Relaxed structures: CuBSSe

Hydrostatic pressure was applied to CuBSSe. The atoms and the lattice relaxed at each pressure.

CuBSSe (Cc), at 4 GPa, relaxed in HSE06 (VASP):
{"group": "Cc", "cell": {"a": 7.244, "b": 7.241, "c": 5.749, "beta": 127.52}, "sites": [["B", "4a", 0.4773, 0.115, 0.9997], ["Cu", "4a", 0.4996, 0.3645, 0.5003], ["S", "4a", 0.3859, 0.0961, 0.2496], ["Se", "4a", 0.3323, 0.3498, 0.75]]}

CuBSSe (Cc), at 4 GPa, relaxed in PBEsol (VASP):
{"group": "Cc", "cell": {"a": 7.143, "b": 7.14, "c": 5.752, "beta": 127.03}, "sites": [["B", "4a", 0.4767, 0.1143, 0.9995], ["Cu", "4a", 0.4998, 0.3631, 0.5006], ["S", "4a", 0.3829, 0.099, 0.249], ["Se", "4a", 0.3357, 0.353, 0.7505]]}

CuBSSe (Cc), at 4 GPa, relaxed in r2SCAN (VASP):
{"group": "Cc", "cell": {"a": 7.197, "b": 7.195, "c": 5.777, "beta": 127.15}, "sites": [["B", "4a", 0.4769, 0.1147, 0.9995], ["Cu", "4a", 0.4997, 0.3633, 0.5006], ["S", "4a", 0.3835, 0.0984, 0.2491], ["Se", "4a", 0.335, 0.3523, 0.7504]]}

CuBSSe (Cc), at 8 GPa, relaxed in HSE06 (VASP):
{"group": "Cc", "cell": {"a": 7.175, "b": 7.172, "c": 5.69, "beta": 127.59}, "sites": [["B", "4a", 0.4773, 0.1149, 0.9998], ["Cu", "4a", 0.4996, 0.3644, 0.5004], ["S", "4a", 0.3855, 0.0965, 0.2495], ["Se", "4a", 0.3327, 0.3503, 0.75]]}

CuBSSe (Cc), at 8 GPa, relaxed in PBEsol (VASP):
{"group": "Cc", "cell": {"a": 7.08, "b": 7.078, "c": 5.695, "beta": 127.12}, "sites": [["B", "4a", 0.4767, 0.1143, 0.9995], ["Cu", "4a", 0.4997, 0.3629, 0.5006], ["S", "4a", 0.3827, 0.099, 0.2488], ["Se", "4a", 0.336, 0.3532, 0.7506]]}

CuBSSe (Cc), at 8 GPa, relaxed in r2SCAN (VASP):
{"group": "Cc", "cell": {"a": 7.129, "b": 7.128, "c": 5.721, "beta": 127.22}, "sites": [["B", "4a", 0.4769, 0.1147, 0.9995], ["Cu", "4a", 0.4996, 0.3631, 0.5006], ["S", "4a", 0.3831, 0.0986, 0.2489], ["Se", "4a", 0.3354, 0.3527, 0.7506]]}

CuBSSe (Cc), at 12 GPa, relaxed in HSE06 (VASP):
{"group": "Cc", "cell": {"a": 7.115, "b": 7.112, "c": 5.638, "beta": 127.66}, "sites": [["B", "4a", 0.4773, 0.1149, 0.9997], ["Cu", "4a", 0.4996, 0.3643, 0.5004], ["S", "4a", 0.3851, 0.0968, 0.2494], ["Se", "4a", 0.3331, 0.3507, 0.7501]]}

CuBSSe (Cc), at 12 GPa, relaxed in PBEsol (VASP):
{"group": "Cc", "cell": {"a": 7.027, "b": 7.024, "c": 5.644, "beta": 127.22}, "sites": [["B", "4a", 0.4768, 0.1143, 0.9995], ["Cu", "4a", 0.4996, 0.3626, 0.5007], ["S", "4a", 0.3825, 0.099, 0.2486], ["Se", "4a", 0.3362, 0.3535, 0.7508]]}

CuBSSe (Cc), at 12 GPa, relaxed in r2SCAN (VASP):
{"group": "Cc", "cell": {"a": 7.071, "b": 7.067, "c": 5.67, "beta": 127.27}, "sites": [["B", "4a", 0.477, 0.1147, 0.9996], ["Cu", "4a", 0.4995, 0.3631, 0.5005], ["S", "4a", 0.383, 0.0988, 0.2489], ["Se", "4a", 0.3357, 0.3529, 0.7506]]}

CuBSSe (Cc), at 16 GPa, relaxed in HSE06 (VASP):
{"group": "Cc", "cell": {"a": 7.063, "b": 7.058, "c": 5.59, "beta": 127.74}, "sites": [["B", "4a", 0.4773, 0.1149, 0.9998], ["Cu", "4a", 0.4996, 0.3641, 0.5004], ["S", "4a", 0.3848, 0.097, 0.2493], ["Se", "4a", 0.3334, 0.351, 0.7502]]}

CuBSSe (Cc), at 16 GPa, relaxed in PBEsol (VASP):
{"group": "Cc", "cell": {"a": 6.979, "b": 6.977, "c": 5.597, "beta": 127.33}, "sites": [["B", "4a", 0.4769, 0.1144, 0.9995], ["Cu", "4a", 0.4995, 0.3622, 0.5007], ["S", "4a", 0.3823, 0.0989, 0.2483], ["Se", "4a", 0.3365, 0.3538, 0.7512]]}

CuBSSe (Cc), at 16 GPa, relaxed in r2SCAN (VASP):
{"group": "Cc", "cell": {"a": 7.02, "b": 7.016, "c": 5.623, "beta": 127.34}, "sites": [["B", "4a", 0.477, 0.1146, 0.9996], ["Cu", "4a", 0.4995, 0.3631, 0.5005], ["S", "4a", 0.3828, 0.0989, 0.2488], ["Se", "4a", 0.3359, 0.3531, 0.7507]]}
